Computed properties of P2Se3 (P-3m1)

P2Se3 was built from As2Se3 (P-3m1) by replacing As by P.

Structure relaxed by r2SCAN+D3(BJ) in the program VASP. Also run on that structure: the hybrid HSE06+D3(BJ) (VASP) and RPA@r2SCAN (VASP). Relaxed separately: rev-vdW-DF2 (Quantum ESPRESSO).

Computing times, on virtual CPUs of a shared Intel Xeon server
Method | k-points | One run
r2SCAN+D3(BJ) (VASP) | 8×8×3 | not given
rev-vdW-DF2 (Quantum ESPRESSO) | 8×8×3 | 3 min on 2 CPUs
rMGGAC (VASP) | 8×8×3 | not given
r2SCAN+D4 (VASP) | 8×8×3 | not given
HSE03 (VASP) | 4×4×2 | not given
HSE06+D3(BJ) (VASP) | 4×4×2 | not given
RPA@r2SCAN (VASP) | n/a | not given
One run is the wall time to compute the 5-atom cell from scratch, at fixed geometry with those k-points, plus any analysis of its bands, orbitals and charges, which differs between methods. The RPA's time for a cell covers about twenty starts of its program, on the primitive cell and several k-meshes, which count as one run.

A machine-learned potential finds that this structure, once disturbed, distorts and gains at least 17 meV per atom. The formation energy's elemental references include orthorhombic P. The RPA's numerical error is about 5 meV per atom in a crystal with a clear gap and 15 in one without, or at times three times that, so it doesn't resolve smaller differences.

Property | Method and value
Band gap (eV) | r2SCAN+D3(BJ) gives 0.21, HSE06+D3(BJ) gives 0.49, rev-vdW-DF2 gives 0.16
Formation energy (eV/atom) | r2SCAN+D3(BJ) gives 0.091, rev-vdW-DF2 gives 0.037, RPA@r2SCAN gives 0.128
Volume per atom (Å³) | r2SCAN+D3(BJ) gives 20.94, rev-vdW-DF2 gives 21.38
Bulk modulus (GPa) | rev-vdW-DF2 gives 41
Shear modulus (GPa) | rev-vdW-DF2 gives 22
Highest TO phonon at Γ (cm⁻¹) | rev-vdW-DF2 gives 357

At 0 K, rev-vdW-DF2 finds no imaginary vibration at the zone centre, though local-orbital optB88-vdW in the program SIESTA finds it unstable, with imaginary vibration at the zone centre (down to 36i cm⁻¹). In r2SCAN+D3(BJ) it is unstable against its elements.

Trigonal, P-3m1 (No. 164), with a = 3.608 Å, c = 9.283 Å
P 2d (1/3, 2/3, 0.179)
Se 1a (0, 0, 0), 2d (2/3, 1/3, 0.330)

P has 6 Se at 2.51 to 2.66 Å.